Crystal record: Tl2Cd2Cl3I3 (P-4m2)

Tl2Cd2Cl3I3 was modelled from Cs2Pb2Cl3I3 (P-4m2; itself made from CsPbI3 by substitution) by replacing Pb by Cd, then replacing Cs by Tl.

Structure relaxed by PBE in the program VASP. Also run on that structure: the hybrid HSE06 (our DFT code) and r2SCAN+SOC (our DFT code). Relaxed separately: the machine-learned potential PET-OMat-S.

Computing times, on virtual CPUs of a shared Intel Xeon (Granite Rapids) server
Method | k-points | One run
PBE (VASP) | 5×5×2 | not given
r2SCAN+SOC (our DFT code) | 5×5×2 | 6.8 min on 2 CPUs
HSE06 (our DFT code) | 3×3×1 | 4.3 min on 1 CPU
PET-OMat-S | n/a | under 1 s on 1 CPU
One run is the wall time to compute the 10-atom cell from scratch, at fixed geometry with those k-points, plus any analysis of its bands, orbitals and charges, which differs between methods.

An atom moved by 1.2 Å as the cell relaxed, so its bonds may not be those that it was built with. The cell's proportions changed by 51% as it relaxed. A machine-learned potential finds that this structure, once disturbed, distorts and gains at least 41 meV per atom. The HSE06 k-mesh misses a band edge, which was reached by a step of 0.28 eV along the PBE bands. The formation energy's elemental references include the I2 molecule.

The crystal is tetragonal (P-4m2). Its primitive cell in POSCAR format:
Tl2Cd2Cl3I3
1.0
5.0291 0 0
0 5.0291 0
0 0 15.1632
Cl I Tl Cd
3 3 2 2
Direct
0 0.5 0.853
0 0 0
0.5 0 0.147
0.5 0 0.7203
0 0.5 0.2797
0 0 0.5
0.5 0.5 0
0.5 0.5 0.5
0 0 0.8136
0 0 0.1864

Cd has 3 Cl at 2.58 to 2.83 and 2 I at 2.89 Å.

At 0 K, PET-OMat-S finds a vibration that is very soft or unstable.

Band gap (eV): PBE gives 0.76, HSE06 gives 1.53, r2SCAN+SOC gives 1.01
Formation energy (eV/atom): PBE gives −0.832, PET-OMat-S gives −0.916
Volume per atom (Å³): PBE gives 38.35, PET-OMat-S gives 38.69
Harmonic-mean electron mass (m_e): PBE gives 0.400
Harmonic-mean hole mass (m_e): PBE gives 0.52

In PBE the gap is indirect; the valence edge is mainly I p; the conduction edge is mainly Cd s and I p.